Relaxed structures: Cd4Hg2Se5Te

In Cd4Hg2Se5Te, one Cd atom in 16 (site 4 of 4) was replaced by Zn, Ga or In. All runs used one cell of 48 atoms, in which the atoms and the lattice relaxed.

Cd4Hg2Se5Te (P3m1), relaxed in r2SCAN:
{"group": "P3m1", "cell": {"a": 4.4, "c": 21.568}, "sites": [["Cd", "1a", 0, 0, 0.158], ["Cd", "1a", 0, 0, 0.504], ["Cd", "1c", "2/3", "1/3", 0.3425], ["Cd", "1c", "2/3", "1/3", 0.9955], ["Hg", "1a", 0, 0, 0.8325], ["Hg", "1c", "2/3", "1/3", 0.6678], ["Se", "1a", 0, 0, 0.6275], ["Se", "1a", 0, 0, 0.9573], ["Se", "1c", "2/3", "1/3", 0.1193], ["Se", "1c", "2/3", "1/3", 0.4652], ["Se", "1c", "2/3", "1/3", 0.7923], ["Te", "1a", 0, 0, 0.2898]]}

Cd4Hg2Se5Te (P3m1), relaxed in PBEsol:
{"group": "P3m1", "cell": {"a": 4.359, "c": 21.412}, "sites": [["Cd", "1a", 0, 0, 0.4957], ["Cd", "1a", 0, 0, 0.8421], ["Cd", "1c", "2/3", "1/3", 0.0045], ["Cd", "1c", "2/3", "1/3", 0.6571], ["Hg", "1a", 0, 0, 0.1676], ["Hg", "1c", "2/3", "1/3", 0.3322], ["Se", "1a", 0, 0, 0.0428], ["Se", "1a", 0, 0, 0.3725], ["Se", "1c", "2/3", "1/3", 0.2079], ["Se", "1c", "2/3", "1/3", 0.5348], ["Se", "1c", "2/3", "1/3", 0.8806], ["Te", "1a", 0, 0, 0.7103]]}

Cd4Hg2Se5Te (P3m1), relaxed in HSE06:
{"group": "P3m1", "cell": {"a": 4.403, "c": 21.574}, "sites": [["Cd", "1a", 0, 0, 0.496], ["Cd", "1a", 0, 0, 0.8416], ["Cd", "1c", "2/3", "1/3", 0.0045], ["Cd", "1c", "2/3", "1/3", 0.6579], ["Hg", "1a", 0, 0, 0.1676], ["Hg", "1c", "2/3", "1/3", 0.3321], ["Se", "1a", 0, 0, 0.0433], ["Se", "1a", 0, 0, 0.3721], ["Se", "1c", "2/3", "1/3", 0.2077], ["Se", "1c", "2/3", "1/3", 0.5348], ["Se", "1c", "2/3", "1/3", 0.8808], ["Te", "1a", 0, 0, 0.7099]]}

Cd4Hg2Se5Te (P3m1), relaxed in r2SCAN0:
{"group": "P3m1", "cell": {"a": 4.376, "c": 21.446}, "sites": [["Cd", "1a", 0, 0, 0.4957], ["Cd", "1a", 0, 0, 0.8418], ["Cd", "1b", "1/3", "2/3", 0.0048], ["Cd", "1b", "1/3", "2/3", 0.6577], ["Hg", "1a", 0, 0, 0.1678], ["Hg", "1b", "1/3", "2/3", 0.332], ["Se", "1a", 0, 0, 0.0434], ["Se", "1a", 0, 0, 0.3718], ["Se", "1b", "1/3", "2/3", 0.2077], ["Se", "1b", "1/3", "2/3", 0.5345], ["Se", "1b", "1/3", "2/3", 0.881], ["Te", "1a", 0, 0, 0.7101]]}

Zn substituting for Cd (site 4 of 4) in Cd4Hg2Se5Te (P3m1), 1 in 16, relaxed in r2SCAN:
{"group": "P3m1", "cell": {"a": 8.768, "c": 21.513}, "sites": [["Cd", "1a", 0, 0, 0.343], ["Cd", "1c", "2/3", "1/3", 0.1573], ["Cd", "1c", "2/3", "1/3", 0.5045], ["Cd", "3d", 0.001, 0.5005, 0.3413], ["Cd", "3d", 0.1652, 0.3304, 0.1558], ["Cd", "3d", 0.1674, 0.3347, 0.504], ["Cd", "3d", 0.5005, 0.0009, 0.9946], ["Hg", "1a", 0, 0, 0.6645], ["Hg", "1c", "2/3", "1/3", 0.8301], ["Hg", "3d", 0.163, 0.326, 0.8362], ["Hg", "3d", 0.5002, 0.0004, 0.6704], ["Se", "1a", 0, 0, 0.1121], ["Se", "1a", 0, 0, 0.4656], ["Se", "1a", 0, 0, 0.7902], ["Se", "1c", "2/3", "1/3", 0.6285], ["Se", "1c", "2/3", "1/3", 0.9559], ["Se", "3d", 0.0001, 0.5001, 0.1185], ["Se", "3d", 0.004, 0.502, 0.7947], ["Se", "3d", 0.1579, 0.3158, 0.9609], ["Se", "3d", 0.1678, 0.3357, 0.6277], ["Se", "3d", 0.5002, 0.0004, 0.4643], ["Te", "1c", "2/3", "1/3", 0.289], ["Te", "3d", 0.1658, 0.3317, 0.2881], ["Zn", "1a", 0, 0, 0.9967]]}

Zn substituting for Cd (site 4 of 4) in Cd4Hg2Se5Te (P3m1), 1 in 16, relaxed in PBEsol:
{"group": "P3m1", "cell": {"a": 8.688, "c": 21.359}, "sites": [["Cd", "1a", 0, 0, 0.3434], ["Cd", "1c", "2/3", "1/3", 0.1571], ["Cd", "1c", "2/3", "1/3", 0.5048], ["Cd", "3d", 0.001, 0.5005, 0.3417], ["Cd", "3d", 0.1651, 0.3301, 0.1558], ["Cd", "3d", 0.1673, 0.3346, 0.5043], ["Cd", "3d", 0.5003, 0.0005, 0.9947], ["Hg", "1a", 0, 0, 0.6658], ["Hg", "1c", "2/3", "1/3", 0.8305], ["Hg", "3d", 0, 0.5, 0.6699], ["Hg", "3d", 0.1639, 0.3278, 0.8358], ["Se", "1a", 0, 0, 0.1122], ["Se", "1a", 0, 0, 0.4655], ["Se", "1a", 0, 0, 0.7908], ["Se", "1c", "2/3", "1/3", 0.6284], ["Se", "1c", "2/3", "1/3", 0.9559], ["Se", "3d", 0.0002, 0.5001, 0.1187], ["Se", "3d", 0.0035, 0.5018, 0.7942], ["Se", "3d", 0.1584, 0.3167, 0.9607], ["Se", "3d", 0.1675, 0.335, 0.6277], ["Se", "3d", 0.5002, 0.0003, 0.4643], ["Te", "1c", "2/3", "1/3", 0.2888], ["Te", "3d", 0.1658, 0.3317, 0.2879], ["Zn", "1a", 0, 0, 0.9962]]}

Zn substituting for Cd (site 4 of 4) in Cd4Hg2Se5Te (P3m1), 1 in 16, relaxed in HSE06:
{"group": "P3m1", "cell": {"a": 8.777, "c": 21.516}, "sites": [["Cd", "1a", 0, 0, 0.3423], ["Cd", "1c", "2/3", "1/3", 0.1578], ["Cd", "1c", "2/3", "1/3", 0.5044], ["Cd", "3d", 0.0009, 0.5005, 0.341], ["Cd", "3d", 0.1652, 0.3305, 0.1564], ["Cd", "3d", 0.1671, 0.3342, 0.504], ["Cd", "3d", 0.5003, 0.0005, 0.9949], ["Hg", "1a", 0, 0, 0.6667], ["Hg", "1c", "2/3", "1/3", 0.831], ["Hg", "3d", 0.0002, 0.5001, 0.6696], ["Hg", "3d", 0.1645, 0.3289, 0.8354], ["Se", "1a", 0, 0, 0.1123], ["Se", "1a", 0, 0, 0.4654], ["Se", "1a", 0, 0, 0.7916], ["Se", "1c", "2/3", "1/3", 0.6288], ["Se", "1c", "2/3", "1/3", 0.9559], ["Se", "3d", 0, 0.5, 0.1187], ["Se", "3d", 0.0027, 0.5013, 0.7941], ["Se", "3d", 0.1589, 0.3178, 0.9599], ["Se", "3d", 0.1672, 0.3344, 0.6282], ["Se", "3d", 0.5001, 0.0002, 0.4645], ["Te", "1c", "2/3", "1/3", 0.2894], ["Te", "3d", 0.166, 0.3319, 0.2884], ["Zn", "1a", 0, 0, 0.9961]]}

Zn substituting for Cd (site 4 of 4) in Cd4Hg2Se5Te (P3m1), 1 in 16, relaxed in r2SCAN0:
{"group": "P3m1", "cell": {"a": 8.722, "c": 21.39}, "sites": [["Cd", "1a", 0, 0, 0.3426], ["Cd", "1c", "2/3", "1/3", 0.1574], ["Cd", "1c", "2/3", "1/3", 0.5048], ["Cd", "3d", 0.0009, 0.5005, 0.3412], ["Cd", "3d", 0.1652, 0.3304, 0.1561], ["Cd", "3d", 0.1672, 0.3344, 0.5043], ["Cd", "3d", 0.5002, 0.0004, 0.9945], ["Hg", "1a", 0, 0, 0.6664], ["Hg", "1c", "2/3", "1/3", 0.8307], ["Hg", "3d", 0.0002, 0.5001, 0.67], ["Hg", "3d", 0.1641, 0.3282, 0.8354], ["Se", "1a", 0, 0, 0.1119], ["Se", "1a", 0, 0, 0.4657], ["Se", "1a", 0, 0, 0.7913], ["Se", "1c", "2/3", "1/3", 0.6291], ["Se", "1c", "2/3", "1/3", 0.9556], ["Se", "3d", 0.0001, 0.5001, 0.1183], ["Se", "3d", 0.003, 0.5015, 0.7943], ["Se", "3d", 0.1586, 0.3171, 0.9599], ["Se", "3d", 0.1674, 0.3347, 0.6284], ["Se", "3d", 0.5001, 0.0003, 0.4647], ["Te", "1c", "2/3", "1/3", 0.2892], ["Te", "3d", 0.1659, 0.3319, 0.2882], ["Zn", "1a", 0, 0, 0.996]]}

Ga substituting for Cd (site 4 of 4) in Cd4Hg2Se5Te (P3m1), 1 in 16, relaxed in r2SCAN:
{"group": "P3m1", "cell": {"a": 8.816, "c": 21.441}, "sites": [["Cd", "1a", 0, 0, 0.3437], ["Cd", "1c", "2/3", "1/3", 0.1594], ["Cd", "1c", "2/3", "1/3", 0.5047], ["Cd", "3d", 0.0017, 0.5008, 0.3416], ["Cd", "3d", 0.1675, 0.3351, 0.5045], ["Cd", "3d", 0.1676, 0.3353, 0.1567], ["Cd", "3d", 0.5029, 0.0057, 0.9951], ["Ga", "1a", 0, 0, 0.9968], ["Hg", "1a", 0, 0, 0.6613], ["Hg", "1c", "2/3", "1/3", 0.8259], ["Hg", "3d", 0.163, 0.326, 0.8309], ["Hg", "3d", 0.5004, 0.0007, 0.6692], ["Se", "1a", 0, 0, 0.1126], ["Se", "1a", 0, 0, 0.4665], ["Se", "1a", 0, 0, 0.7902], ["Se", "1c", "2/3", "1/3", 0.6293], ["Se", "1c", "2/3", "1/3", 0.955], ["Se", "3d", 0.0037, 0.5019, 0.796], ["Se", "3d", 0.1562, 0.3123, 0.9616], ["Se", "3d", 0.1681, 0.3362, 0.6286], ["Se", "3d", 0.5001, 0.0002, 0.4649], ["Se", "3d", 0.5006, 0.0012, 0.1192], ["Te", "1c", "2/3", "1/3", 0.2907], ["Te", "3d", 0.1656, 0.3311, 0.2887]]}

Ga substituting for Cd (site 4 of 4) in Cd4Hg2Se5Te (P3m1), 1 in 16, relaxed in PBEsol:
{"group": "P3m1", "cell": {"a": 8.738, "c": 21.26}, "sites": [["Cd", "1a", 0, 0, 0.3436], ["Cd", "1c", "2/3", "1/3", 0.1596], ["Cd", "1c", "2/3", "1/3", 0.5046], ["Cd", "3d", 0.0017, 0.5009, 0.3416], ["Cd", "3d", 0.1675, 0.3349, 0.5043], ["Cd", "3d", 0.1675, 0.3349, 0.157], ["Cd", "3d", 0.5027, 0.0055, 0.9954], ["Ga", "1a", 0, 0, 0.9963], ["Hg", "1a", 0, 0, 0.6626], ["Hg", "1c", "2/3", "1/3", 0.8265], ["Hg", "3d", 0.1635, 0.327, 0.8314], ["Hg", "3d", 0.5002, 0.0004, 0.6687], ["Se", "1a", 0, 0, 0.1133], ["Se", "1a", 0, 0, 0.4664], ["Se", "1a", 0, 0, 0.7905], ["Se", "1c", "2/3", "1/3", 0.6292], ["Se", "1c", "2/3", "1/3", 0.9547], ["Se", "3d", 0.0035, 0.5018, 0.7954], ["Se", "3d", 0.1578, 0.3155, 0.9609], ["Se", "3d", 0.1679, 0.3357, 0.6285], ["Se", "3d", 0.5001, 0.0002, 0.4649], ["Se", "3d", 0.5006, 0.0012, 0.1194], ["Te", "1c", "2/3", "1/3", 0.2908], ["Te", "3d", 0.1656, 0.3311, 0.2888]]}

Ga substituting for Cd (site 4 of 4) in Cd4Hg2Se5Te (P3m1), 1 in 16, relaxed in HSE06:
{"group": "P3m1", "cell": {"a": 8.805, "c": 21.563}, "sites": [["Cd", "1a", 0, 0, 0.3432], ["Cd", "1c", "2/3", "1/3", 0.1602], ["Cd", "1c", "2/3", "1/3", 0.5044], ["Cd", "3d", 0.0016, 0.5008, 0.3417], ["Cd", "3d", 0.1672, 0.3345, 0.5044], ["Cd", "3d", 0.1676, 0.3352, 0.1574], ["Cd", "3d", 0.5025, 0.0051, 0.9961], ["Ga", "1a", 0, 0, 0.9969], ["Hg", "1a", 0, 0, 0.6645], ["Hg", "1c", "2/3", "1/3", 0.8287], ["Hg", "3d", 0.1642, 0.3285, 0.8314], ["Hg", "3d", 0.5002, 0.0004, 0.6686], ["Se", "1a", 0, 0, 0.1125], ["Se", "1a", 0, 0, 0.4655], ["Se", "1a", 0, 0, 0.7907], ["Se", "1c", "2/3", "1/3", 0.6283], ["Se", "1c", "2/3", "1/3", 0.9555], ["Se", "3d", 0.0001, 0.5, 0.4644], ["Se", "3d", 0.0025, 0.5012, 0.7942], ["Se", "3d", 0.1564, 0.3129, 0.9608], ["Se", "3d", 0.1675, 0.3349, 0.628], ["Se", "3d", 0.5006, 0.0013, 0.1194], ["Te", "1c", "2/3", "1/3", 0.2908], ["Te", "3d", 0.1657, 0.3314, 0.2887]]}

In substituting for Cd (site 4 of 4) in Cd4Hg2Se5Te (P3m1), 1 in 16, relaxed in r2SCAN:
{"group": "P3m1", "cell": {"a": 8.844, "c": 21.508}, "sites": [["Cd", "1a", 0, 0, 0.3435], ["Cd", "1c", "2/3", "1/3", 0.1603], ["Cd", "1c", "2/3", "1/3", 0.5041], ["Cd", "3d", 0.0009, 0.5004, 0.3428], ["Cd", "3d", 0.1669, 0.3338, 0.5045], ["Cd", "3d", 0.1686, 0.3373, 0.1589], ["Cd", "3d", 0.502, 0.004, 0.9963], ["Hg", "1a", 0, 0, 0.6649], ["Hg", "1c", "2/3", "1/3", 0.83], ["Hg", "3d", 0.1665, 0.333, 0.8265], ["Hg", "3d", 0.5003, 0.0007, 0.6665], ["In", "1a", 0, 0, 0.9947], ["Se", "1a", 0, 0, 0.1185], ["Se", "1a", 0, 0, 0.4662], ["Se", "1a", 0, 0, 0.7924], ["Se", "1c", "2/3", "1/3", 0.6281], ["Se", "1c", "2/3", "1/3", 0.9574], ["Se", "3d", 0.0002, 0.5001, 0.4657], ["Se", "3d", 0.1656, 0.3312, 0.958], ["Se", "3d", 0.167, 0.334, 0.6284], ["Se", "3d", 0.5004, 0.0008, 0.7935], ["Se", "3d", 0.5006, 0.0012, 0.1202], ["Te", "1c", "2/3", "1/3", 0.2915], ["Te", "3d", 0.1662, 0.3324, 0.2904]]}

In substituting for Cd (site 4 of 4) in Cd4Hg2Se5Te (P3m1), 1 in 16, relaxed in PBEsol:
{"group": "P3m1", "cell": {"a": 8.765, "c": 21.325}, "sites": [["Cd", "1a", 0, 0, 0.3434], ["Cd", "1c", "2/3", "1/3", 0.1605], ["Cd", "1c", "2/3", "1/3", 0.504], ["Cd", "3d", 0.0009, 0.5004, 0.3427], ["Cd", "3d", 0.1669, 0.3338, 0.5043], ["Cd", "3d", 0.1685, 0.3371, 0.1591], ["Cd", "3d", 0.5022, 0.0045, 0.9965], ["Hg", "1a", 0, 0, 0.665], ["Hg", "1c", "2/3", "1/3", 0.8296], ["Hg", "3d", 0.1664, 0.3327, 0.8275], ["Hg", "3d", 0.5003, 0.0006, 0.6665], ["In", "1a", 0, 0, 0.9947], ["Se", "1a", 0, 0, 0.1193], ["Se", "1a", 0, 0, 0.4661], ["Se", "1a", 0, 0, 0.7921], ["Se", "1c", "2/3", "1/3", 0.6281], ["Se", "1c", "2/3", "1/3", 0.9567], ["Se", "3d", 0.0002, 0.5001, 0.4657], ["Se", "3d", 0.1668, 0.3336, 0.9574], ["Se", "3d", 0.167, 0.334, 0.6283], ["Se", "3d", 0.5002, 0.0004, 0.7931], ["Se", "3d", 0.5006, 0.0013, 0.1204], ["Te", "1c", "2/3", "1/3", 0.2916], ["Te", "3d", 0.1662, 0.3325, 0.2904]]}

In substituting for Cd (site 4 of 4) in Cd4Hg2Se5Te (P3m1), 1 in 16, relaxed in HSE06:
{"group": "P3m1", "cell": {"a": 8.835, "c": 21.601}, "sites": [["Cd", "1a", 0, 0, 0.3433], ["Cd", "1c", "2/3", "1/3", 0.1608], ["Cd", "1c", "2/3", "1/3", 0.5042], ["Cd", "3d", 0.0008, 0.5004, 0.3427], ["Cd", "3d", 0.1669, 0.3338, 0.5045], ["Cd", "3d", 0.1688, 0.3377, 0.1594], ["Cd", "3d", 0.5024, 0.0048, 0.9969], ["Hg", "1a", 0, 0, 0.6656], ["Hg", "1c", "2/3", "1/3", 0.8298], ["Hg", "3d", 0.1664, 0.3328, 0.827], ["Hg", "3d", 0.5003, 0.0006, 0.6669], ["In", "1a", 0, 0, 0.9959], ["Se", "1a", 0, 0, 0.1186], ["Se", "1a", 0, 0, 0.4656], ["Se", "1a", 0, 0, 0.7918], ["Se", "1c", "2/3", "1/3", 0.6278], ["Se", "1c", "2/3", "1/3", 0.9567], ["Se", "3d", 0.0002, 0.5001, 0.4652], ["Se", "3d", 0.1647, 0.3294, 0.9578], ["Se", "3d", 0.167, 0.3339, 0.628], ["Se", "3d", 0.5002, 0.0004, 0.7928], ["Se", "3d", 0.5006, 0.0012, 0.1202], ["Te", "1c", "2/3", "1/3", 0.2915], ["Te", "3d", 0.1663, 0.3325, 0.2903]]}
